MnPtBi2O8 (Cmmm)

This crystal was built from NiPtBi2O8 (P2/m) by replacing Ni by Mn.

Structure relaxed by PBEsol in the program VASP. Also run on that structure: the hybrid HSE06 (VASP) and r2SCAN (VASP). Relaxed separately: the machine-learned potential PET-OMat-S.

Computing times, on virtual CPUs of a shared Intel Xeon server
Method | k-points | One run
PBEsol (VASP) | 7×5×7 | not given
r2SCAN (VASP) | 7×5×7 | not given
HSE06 (VASP) | 4×3×4 | not given
PET-OMat-S | n/a | under 1 s on 1 CPU
PBEsol+DMFT (w2dynamics) | 8×8×6 | 7.5 min on 8 CPUs
One run is the wall time to compute the 12-atom cell from scratch, at fixed geometry with those k-points, plus any analysis of its bands, orbitals and charges, which differs between methods. DMFT's k-points and times are for primitive cells, which can have fewer atoms, and one run covers its bands and all the iterations of its loop.

The formation energy's elemental references include antiferromagnetic fcc Mn. The density of states is a broadened average over interpolated bands, and can be 20% or more from the value at the Fermi level itself. The spins were started parallel, and another order may lie lower.

{"space_group": "Cmmm (No. 65)", "abc_angstrom": [6.766, 6.824, 6.502], "angles": [90, 90, 90], "sites": [["O", "4g", 0.2208, 0, 0], ["O", "4h", 0.2097, 0, 0.5], ["O", "8n", 0, 0.3288, 0.2397], ["Mn", "2b", 0, 0.5, 0], ["Pt", "2c", 0, 0.5, 0.5], ["Bi", "4k", 0, 0, 0.2462]]}

Formation energy (eV/atom): PBEsol gives −1.045
Spin moment per atom (μB): PBEsol gives 0.24, HSE06 gives 0.30, r2SCAN gives 0.27
Volume per atom (Å³): PBEsol gives 12.51, PET-OMat-S gives 13.06
Density of states within 0.4 eV of E_F (states/eV per atom): PBEsol gives 0.34, r2SCAN gives 0.27

It has no band gap in PBEsol. Dynamical mean-field theory (PBEsol+DMFT in w2dynamics; U = 6.8 eV and J = 0.76 eV on Mn d; a static U of 8 eV on O p) describes the paramagnet at 600 K. Such results depend on U and J, and some true Mott insulators stay metals. The paramagnet is a metal whose carriers scatter off the localised d electrons of Mn, so no mass enhancement is given. It has unscreened d moments of up to 3.1 μB.

At 0 K, PET-OMat-S finds it unstable, with imaginary vibration at the zone centre (down to 54i cm⁻¹).